SrCaAg2AsP (P-3m1)

SrCaAg2AsP was built from SrCaAg2As2 (P-3m1) by making a 2 + 2 superlattice of As and P (0001) planes.

r2SCAN: meta-GGA DFT (VASP), gave the structure
HSE06: hybrid DFT (VASP), relaxed for itself
PBEsol: plane-wave DFT (GPAW), relaxed for itself

Computing times, on virtual CPUs of a shared Intel Xeon server
Method | k-points | One run
r2SCAN (VASP) | 7×7×2 | not given
PBEsol (GPAW) | 7×7×2 | 3.3 min on 2 CPUs
MS2 (GPAW) | 7×7×2 | 3 min on 8 CPUs
HSE06 (VASP) | 4×4×1 | not given
One run is the wall time to compute the 12-atom cell from scratch, at fixed geometry with those k-points, plus any analysis of its bands, orbitals and charges, which differs between methods. Semilocal runs correct the energies, forces and stresses of HSE06 (VASP) for a coarse k-mesh, and a single run's time leaves them out.

The formation energy's elemental references include orthorhombic P. The HSE06 k-mesh is coarse, which can put its gap about 0.1 eV off.

Band gap (eV): r2SCAN gives 0.30, HSE06 gives 0.59, PBEsol gives 0.00
Formation energy (eV/atom): r2SCAN gives −0.878, HSE06 gives −0.837, PBEsol gives −0.774
Volume per atom (Å³): r2SCAN gives 22.85, HSE06 gives 22.99, PBEsol gives 22.14
Bulk modulus (GPa): r2SCAN gives 61, PBEsol gives 62
Harmonic-mean electron mass (m_e): r2SCAN gives 0.041, HSE06 gives 0.063
Harmonic-mean hole mass (m_e): r2SCAN gives 0.07, HSE06 gives 0.09

In r2SCAN the gap is direct in this ordered cell; the valence edge is mainly As p and Ag d; the conduction edge is mainly Ag s, P s and As s.

At 0 K, PBEsol finds no imaginary vibration at the zone centre.

The crystal is trigonal (P-3m1). Its primitive cell in fractional coordinates:
a, b, c = 4.434, 4.434, 16.1 Å; α, β, γ = 90°, 90°, 120°
Ca 0 0 0.2534
Ca 0 0 0.7466
P 0.3333 0.6667 0.3718
P 0.6667 0.3333 0.6282
As 0.3333 0.6667 0.8687
As 0.6667 0.3333 0.1313
Sr 0 0 0
Sr 0 0 0.5
Ag 0.3333 0.6667 0.1363
Ag 0.3333 0.6667 0.6324
Ag 0.6667 0.3333 0.3676
Ag 0.6667 0.3333 0.8637